Relaxed structures: MgNSe3

One point defect at a time was put into a sheet of MgNSe3: Mg vacancy; Se-on-Mg antisite. The perfect cell has 30 atoms. Its lattice was held, and the atoms relaxed.

A sheet of MgNSe3, relaxed in PBEsol (VASP):
30
Lattice="-8.9481 5.1662 0 0 -10.3324 0 0 0 16.3669" pbc="T T F"
Se -1.824 -6.504 6.534
Se -4.721 -5.501 6.534
Se -8.369 -3.494 6.534
Se -2.403 -3.494 6.534
Se -4.807 -1.338 6.534
Se -7.703 -0.334 6.534
Se -1.738 -0.335 6.534
Se -5.386 1.672 6.534
Se -7.789 3.828 6.534
N 0 -6.888 6.812
N -2.983 -1.722 6.812
N -5.965 3.444 6.812
Mg -5.965 -3.444 7.706
Mg 0 -3.444 7.706
Mg -2.983 1.722 7.706
Mg -2.983 -5.166 8.661
Mg -5.965 0 8.661
Mg 0 0 8.661
N 0 -6.888 9.555
N -2.983 -1.722 9.555
N -5.965 3.444 9.555
Se -1.245 -8.276 9.833
Se -4.141 -7.272 9.833
Se -6.545 -5.117 9.833
Se -0.579 -5.117 9.833
Se -4.227 -3.11 9.833
Se -7.124 -2.106 9.833
Se -1.159 -2.106 9.833
Se -3.562 0.05 9.833
Se -7.21 2.057 9.833

A neutral Mg vacancy in a sheet of MgNSe3, 30-atom cell, relaxed in PBEsol (VASP):
29
Lattice="-8.9481 5.1662 0 0 -10.3324 0 0 0 16.3669" pbc="T T F"
Se -2.033 -6.467 6.533
Se -4.705 -5.571 6.489
Se -8.438 -3.472 6.489
Se -2.428 -3.406 6.502
Se -4.754 -1.289 6.489
Se -7.767 -0.4 6.502
Se -1.601 -0.172 6.533
Se -5.314 1.473 6.533
Se -7.701 3.806 6.502
N -0.117 -6.913 6.63
N -2.946 -1.608 6.63
N -5.885 3.355 6.63
Mg 0 -3.444 7.612
Mg -2.983 1.722 7.753
Mg -8.917 -5.149 8.692
Mg -3.013 -5.148 8.692
Mg -5.966 -0.036 8.692
Se -6.471 -5.108 9.721
Se -4.271 -3.05 9.721
Se -7.154 -2.174 9.721
N -5.963 -6.886 9.753
N 0.001 -6.892 9.753
N -2.986 -1.721 9.753
Se -1.267 -8.286 9.941
Se -4.122 -7.287 9.941
Se -0.569 -5.093 9.873
Se -1.144 -2.127 9.873
Se -3.559 0.074 9.941
Se -7.235 2.054 9.873

A neutral Se-on-Mg antisite in a sheet of MgNSe3, 30-atom cell, relaxed in PBEsol (VASP):
30
Lattice="-8.9481 5.1662 0 0 -10.3324 0 0 0 16.3669" pbc="T T F"
Se -4.709 -5.513 6.415
Se -8.385 -3.498 6.415
Se -2.415 -3.5 6.44
Se -4.802 -1.322 6.415
Se -7.692 -0.342 6.44
Se -7.788 3.842 6.44
Se -1.871 -6.514 6.49
Se -1.723 -0.289 6.49
Se -5.354 1.637 6.49
N -5.95 -6.89 6.595
N -0.009 -6.901 6.595
N -2.989 -1.708 6.595
Mg 0 -3.444 7.633
Mg -2.983 1.722 7.757
Se -5.965 -3.444 7.94
Mg -2.953 -5.181 8.622
Mg -5.967 0.033 8.622
Mg -0.028 -0.018 8.622
N -5.971 -6.876 9.771
Se -0.573 -5.07 9.846
Se -1.121 -2.136 9.846
N -8.934 -1.724 9.771
N -2.991 -1.733 9.771
Se -7.254 2.039 9.846
Se -1.258 -8.307 9.916
Se -4.108 -7.268 9.916
Se -3.582 0.077 9.916
Se -6.544 -5.152 9.963
Se -4.197 -3.091 9.963
Se -7.155 -2.089 9.963
